Relaxed structures: BN

Hydrostatic pressure was applied to BN. The atoms and the lattice relaxed at each pressure.

BN (P63/mmc), at 1.5 GPa, relaxed in r2SCAN+rVV10 (VASP):
{"group": "P6_3/mmc", "cell": {"a": 2.498, "c": 6.335}, "sites": [["B", "2b", 0, 0, 0.25], ["N", "2d", "1/3", "2/3", 0.75]]}

BN (P63/mmc), at 1.5 GPa, relaxed in LDA (Quantum ESPRESSO):
{"group": "P6_3/mmc", "cell": {"a": 2.488, "c": 6.261}, "sites": [["B", "2b", 0, 0, 0.25], ["N", "2d", "1/3", "2/3", 0.75]]}

BN (P63/mmc), at 4.5 GPa, relaxed in r2SCAN+rVV10 (VASP):
{"group": "P6_3/mmc", "cell": {"a": 2.492, "c": 6.073}, "sites": [["B", "2b", 0, 0, 0.25], ["N", "2d", "1/3", "2/3", 0.75]]}

BN (P63/mmc), at 4.5 GPa, relaxed in LDA (Quantum ESPRESSO):
{"group": "P6_3/mmc", "cell": {"a": 2.482, "c": 5.966}, "sites": [["B", "2b", 0, 0, 0.25], ["N", "2d", "1/3", "2/3", 0.75]]}
